Relaxed structures: HfTiO4

A uniaxial stress strained HfTiO4 along [100]. Positive strain is tensile. Indices refer to the conventional cell of the ordered crystal (Pmmm). On the tetragonal axes of the simpler crystal in which Ti and Hf aren't told apart, [100] is of the type <001>. The atoms and the rest of the lattice relaxed, so that the only stress is the imposed one.

HfTiO4 (Pmmm), -1.2% uniaxial strain along [100], relaxed in r2SCAN (VASP):
{"group": "Pmmm", "cell": {"a": 3.061, "b": 6.675, "c": 6.711}, "sites": [["Hf", "1e", 0, 0.5, 0], ["Hf", "1h", 0.5, 0.5, 0.5], ["O", "2m", 0, 0.1869, 0], ["O", "2n", 0, 0.2949, 0.5], ["O", "2s", 0.5, 0, 0.3056], ["O", "2t", 0.5, 0.5, 0.1971], ["Ti", "1b", 0.5, 0, 0], ["Ti", "1c", 0, 0, 0.5]]}

HfTiO4 (Pmmm), -1.2% uniaxial strain along [100], relaxed in PBEsol (VASP):
{"group": "Pmmm", "cell": {"a": 3.05, "b": 6.664, "c": 6.704}, "sites": [["Hf", "1e", 0, 0.5, 0], ["Hf", "1h", 0.5, 0.5, 0.5], ["O", "2m", 0, 0.1867, 0], ["O", "2n", 0, 0.2944, 0.5], ["O", "2s", 0.5, 0, 0.3056], ["O", "2t", 0.5, 0.5, 0.1974], ["Ti", "1b", 0.5, 0, 0], ["Ti", "1c", 0, 0, 0.5]]}

HfTiO4 (Pmmm), -2.4% uniaxial strain along [100], relaxed in r2SCAN (VASP):
{"group": "Pmmm", "cell": {"a": 3.024, "b": 6.7, "c": 6.737}, "sites": [["Hf", "1e", 0, 0.5, 0], ["Hf", "1h", 0.5, 0.5, 0.5], ["O", "2m", 0, 0.1873, 0], ["O", "2n", 0, 0.2942, 0.5], ["O", "2s", 0.5, 0, 0.3054], ["O", "2t", 0.5, 0.5, 0.1979], ["Ti", "1b", 0.5, 0, 0], ["Ti", "1c", 0, 0, 0.5]]}

HfTiO4 (Pmmm), -2.4% uniaxial strain along [100], relaxed in PBEsol (VASP):
{"group": "Pmmm", "cell": {"a": 3.013, "b": 6.69, "c": 6.731}, "sites": [["Hf", "1e", 0, 0.5, 0], ["Hf", "1h", 0.5, 0.5, 0.5], ["O", "2m", 0, 0.1872, 0], ["O", "2n", 0, 0.2937, 0.5], ["O", "2s", 0.5, 0, 0.3053], ["O", "2t", 0.5, 0.5, 0.1982], ["Ti", "1b", 0.5, 0, 0], ["Ti", "1c", 0, 0, 0.5]]}

HfTiO4 (Pmmm), -3.6% uniaxial strain along [100], relaxed in r2SCAN (VASP):
{"group": "Pmmm", "cell": {"a": 2.987, "b": 6.726, "c": 6.764}, "sites": [["Hf", "1e", 0, 0.5, 0], ["Hf", "1h", 0.5, 0.5, 0.5], ["O", "2m", 0, 0.1878, 0], ["O", "2n", 0, 0.2936, 0.5], ["O", "2s", 0.5, 0, 0.3051], ["O", "2t", 0.5, 0.5, 0.1987], ["Ti", "1b", 0.5, 0, 0], ["Ti", "1c", 0, 0, 0.5]]}

HfTiO4 (Pmmm), -3.6% uniaxial strain along [100], relaxed in PBEsol (VASP):
{"group": "Pmmm", "cell": {"a": 2.975, "b": 6.716, "c": 6.757}, "sites": [["Hf", "1e", 0, 0.5, 0], ["Hf", "1h", 0.5, 0.5, 0.5], ["O", "2m", 0, 0.1877, 0], ["O", "2n", 0, 0.293, 0.5], ["O", "2s", 0.5, 0, 0.305], ["O", "2t", 0.5, 0.5, 0.1991], ["Ti", "1b", 0.5, 0, 0], ["Ti", "1c", 0, 0, 0.5]]}

HfTiO4 (Pmmm), -3.6% uniaxial strain along [100], other dimensions held, relaxed in r2SCAN (VASP):
{"group": "Pmmm", "cell": {"a": 2.987, "b": 6.649, "c": 6.685}, "sites": [["Hf", "1e", 0, 0.5, 0], ["Hf", "1h", 0.5, 0.5, 0.5], ["O", "2m", 0, 0.1881, 0], ["O", "2n", 0, 0.2929, 0.5], ["O", "2s", 0.5, 0, 0.3042], ["O", "2t", 0.5, 0.5, 0.1989], ["Ti", "1b", 0.5, 0, 0], ["Ti", "1c", 0, 0, 0.5]]}

HfTiO4 (Pmmm), -3.6% uniaxial strain along [100], other dimensions held, relaxed in PBEsol (VASP):
{"group": "Pmmm", "cell": {"a": 2.975, "b": 6.638, "c": 6.677}, "sites": [["Hf", "1e", 0, 0.5, 0], ["Hf", "1h", 0.5, 0.5, 0.5], ["O", "2m", 0, 0.1881, 0], ["O", "2n", 0, 0.2924, 0.5], ["O", "2s", 0.5, 0, 0.304], ["O", "2t", 0.5, 0.5, 0.1992], ["Ti", "1b", 0.5, 0, 0], ["Ti", "1c", 0, 0, 0.5]]}
